Tetragonal K2Cs2SSe from first principles

K2Cs2SSe was derived from K2Na2SSe (P4mm) by replacing Na by Cs.

We optimised the atoms and lattice with plane-wave HSE06 in VASP, keeping the symmetry. For comparison we relaxed it with r2SCAN (VASP) and the machine-learned potential PET-OMat-S.

Computing times, on virtual CPUs of a shared Intel Xeon server
Method | k-points | One run
HSE06 (VASP) | 4×4×2 | 4.9 min on 4 CPUs
r2SCAN (VASP) | 5×5×3 | 1.8 min on 1 CPU
MS2 (VASP) | 5×5×3 | 2.2 min on 1 CPU
B1WC (VASP) | 3×3×2 | 3 min on 1 CPU
HSE06+BSE (VASP) | 5×5×3 | 12 min on 16 CPUs
PET-OMat-S | n/a | under 1 s on 1 CPU
One run is the wall time to compute the 6-atom cell from scratch, at fixed geometry with those k-points, plus any analysis of its bands, orbitals and charges, which differs between methods. Semilocal runs correct the energies, forces and stresses of HSE06 (VASP) for a coarse k-mesh, and a single run's time leaves them out. The time of a method with +BSE in its name includes its semilocal bands and screening, but not the run whose gap it borrows.

A machine-learned potential finds that this structure, once disturbed, distorts and gains at least 126 meV per atom. The formation energy's elemental references include the S8 molecule. Optical values are for the mean permittivity over polarisations, from direct transitions, broadened by 0.1 eV or more, and lack excitons, local fields and phonons. They have a k-mesh of their own (12×12×8), which can leave them a few per cent off. For HSE06 they come from its own bands, often on a coarser mesh. The onset of absorption is not the band gap. In tests on known crystals, it was typically 23% too low in PBEsol and 8% too low in r2SCAN, but 9% too high with the hybrid HSE06. In tests on transparent crystals, the index at 589 nm was typically 11% too high in PBEsol and 6% too high in r2SCAN, and 3 or 4% off with the hybrid HSE06. The HSE06 k-mesh is coarse, which can put its gap about 0.05 eV off.

The crystal is tetragonal, P4mm (No. 99), with a = 5.299 Å, c = 8.682 Å. Its sites are Cs 2c (0, 1/2, 0.657); S 1b (1/2, 1/2, 0.905); K 1a (0, 0, 0.032), 1b (1/2, 1/2, 0.257); Se 1a (0, 0, 0.391).

Band gap (eV): HSE06 gives 2.62, r2SCAN gives 2.28
Formation energy (eV/atom): HSE06 gives −0.996, r2SCAN gives −1.122, PET-OMat-S gives −0.930
Volume per atom (Å³): HSE06 gives 40.64, r2SCAN gives 39.96, PET-OMat-S gives 41.68
Onset of strong absorption (10 per μm), in eV: HSE06 gives 3.83, r2SCAN gives 3.27
Reflectance at 589 nm (%): HSE06 gives 10.9, r2SCAN gives 13.1
Refractive index at 589 nm: HSE06 gives 1.99, r2SCAN gives 2.13

In HSE06 the gap is nearly direct; the valence edge is mainly Se p and S p. AK13 in the program VASP disagrees on the band gap, giving 4.31 eV. LDA in the program GPAW disagrees on the volume per atom, giving 35.38 Å³.

At 0 K, PBEsol in the program VASP finds it unstable, with imaginary vibration at the zone centre (down to 42i cm⁻¹).